Tetragonal TiLuAl2O6 from first principles

TiLuAl2O6 was modelled from LaYAl2O6 (P4/mmm; itself made from LaAlO3 by substitution) by replacing Y by Lu, then replacing La by Ti.

Structure relaxed by PBE in the program VASP. Relaxed separately: the machine-learned potential SevenNet-0.

Computing times, on virtual CPUs of a shared server
Method | k-points | One run
PBE (VASP) | 6×6×8 | 5.7 min on 1 CPU
SevenNet-0 | n/a | under 1 s on 1 CPU
One run is the wall time to compute the 10-atom cell from scratch, at fixed geometry with those k-points, plus any analysis of its bands, orbitals and charges, which differs between methods.

A machine-learned potential finds that this structure, once disturbed, distorts and gains at least 377 meV per atom. The density of states is a broadened average over interpolated bands, and can be 20% or more from the value at the Fermi level itself. PBE often misses the gap of magnetic compounds like this one. PBE (VASP): With the Lu_3 pseudopotential, Lu's bonds to O and F come out up to about 1% shorter than in all-electron runs with the same functional, and volumes up to 4% smaller. Bulk TiLuAl2O6 was computed with parallel spins. At its relaxed geometry under PBE, one antiparallel start ends about 100 meV per magnetic atom higher, and no other order was tried.

Property | PBE | SevenNet-0
Formation energy (eV/atom) | −2.695 | −2.740
Spin moment per atom (μB) | 0.10 | n/a
Volume per atom (Å³) | 9.75 | 9.62
Density of states at E_F (states/eV per atom) | 0.31 | n/a

It has no band gap in PBE, and the states at the Fermi level are mainly Ti d. Local-orbital PBE in the program CP2K has no result, as it didn't converge within the allowed steps.

At 0 K, SevenNet-0 finds it unstable, with imaginary vibration at the zone centre (down to 362i cm⁻¹).

Tetragonal, P4/mmm (No. 123), with a = 5.167 Å, c = 3.651 Å
O 4j (0.249, 0.249, 0), 2e (0, 1/2, 1/2)
Al 2f (0, 1/2, 0)
Lu 1d (1/2, 1/2, 1/2)
Ti 1b (0, 0, 1/2)